Relaxed structures: SbFeO3

A uniaxial stress strained SbFeO3 along [1-100]. Positive strain is tensile. Indices refer to the conventional cell of the ordered crystal (R3m). The atoms and the rest of the lattice relaxed, so that the only stress is the imposed one.

SbFeO3 (R3m), spin-polarized, relaxed in LDA (VASP):
{"group": "R3m", "cell": {"a": 5.366, "c": 6.738}, "sites": [["Fe", "3a", 0, 0, 0.9434], ["O", "9b", 0.0172, 0.5086, 0.4179], ["Sb", "3a", 0, 0, 0.5301]]}

SbFeO3 (R3m), +1.5% uniaxial strain along [1-100], spin-polarized, relaxed in LDA (VASP):
{"group": "Cm", "cell": {"a": 5.467, "b": 5.337, "c": 3.857, "beta": 90.43}, "sites": [["Fe", "2a", 0.4433, 0.5, 0.0547], ["O", "2a", 0.4076, 0.5, 0.5642], ["O", "4b", 0.1728, 0.2622, 0.0915], ["Sb", "2a", 0.0306, 0.5, 0.4709]]}

SbFeO3 (R3m), +3% uniaxial strain along [1-100], spin-polarized, relaxed in LDA (VASP):
{"group": "Cm", "cell": {"a": 5.477, "b": 5.304, "c": 3.895, "beta": 90.56}, "sites": [["Fe", "2a", 0.0567, 0, 0.0525], ["O", "2a", 0.0943, 0, 0.5635], ["O", "4b", 0.3264, 0.2384, 0.0925], ["Sb", "2a", 0.469, 0, 0.4718]]}

SbFeO3 (R3m), +4.5% uniaxial strain along [1-100], spin-polarized, relaxed in LDA (VASP):
{"group": "Cm", "cell": {"a": 5.482, "b": 5.275, "c": 3.936, "beta": 91.48}, "sites": [["Fe", "2a", 0.0567, 0, 0.0508], ["O", "2a", 0.096, 0, 0.5631], ["O", "4b", 0.3255, 0.2392, 0.0935], ["Sb", "2a", 0.4691, 0, 0.472]]}

SbFeO3 (R3m), +4.5% uniaxial strain along [1-100], other dimensions held, spin-polarized, relaxed in LDA (VASP):
{"group": "Cm", "cell": {"a": 5.537, "b": 5.366, "c": 3.94, "beta": 91.03}, "sites": [["Fe", "2a", 0.0568, 0, 0.0524], ["O", "2a", 0.0962, 0, 0.5642], ["O", "4b", 0.3277, 0.2382, 0.0938], ["Sb", "2a", 0.4645, 0, 0.4686]]}
